Relaxed structures: Mg2SnSiN4

In Mg2SnSiN4, one Si atom in 4 was replaced by Ge or Sb. All runs used one cell of 32 atoms, in which the atoms and the lattice relaxed.

Ge substituting for Si in Mg2SnSiN4 (I-4), 1 in 4, relaxed in LDA (VASP):
{"group": "I-4", "cell": {"a": 6.622, "c": 17.636}, "sites": [["Ge", "2b", 0, 0, 0.5], ["Mg", "4e", 0, 0, 0.2518], ["Mg", "4f", 0, 0.5, 0.0002], ["Mg", "8g", 0.248, 0.2486, 0.1265], ["N", "8g", 0, 0.2783, 0.8048], ["N", "8g", 0.0003, 0.7695, 0.5599], ["N", "8g", 0.0004, 0.7808, 0.0566], ["N", "8g", 0.0016, 0.2813, 0.3065], ["Si", "2a", 0, 0, 0], ["Si", "2c", 0, 0.5, 0.25], ["Si", "2d", 0, 0.5, 0.75], ["Sn", "8g", 0.247, 0.2474, 0.8737]]}

Sb substituting for Si in Mg2SnSiN4 (I-4), 1 in 4, relaxed in LDA (VASP) (doubtful):
{"group": "I-4", "cell": {"a": 6.667, "c": 17.91}, "sites": [["Mg", "4e", 0, 0, 0.2552], ["Mg", "4f", 0, 0.5, 0.001], ["Mg", "8g", 0.2434, 0.2458, 0.1296], ["N", "8g", 0.0003, 0.2474, 0.5657], ["N", "8g", 0.0004, 0.2178, 0.0569], ["N", "8g", 0.0014, 0.7251, 0.8017], ["N", "8g", 0.0033, 0.2837, 0.3066], ["Sb", "2b", 0, 0, 0.5], ["Si", "2a", 0, 0, 0], ["Si", "2c", 0, 0.5, 0.25], ["Si", "2d", 0, 0.5, 0.75], ["Sn", "8g", 0.2411, 0.2415, 0.871]]}
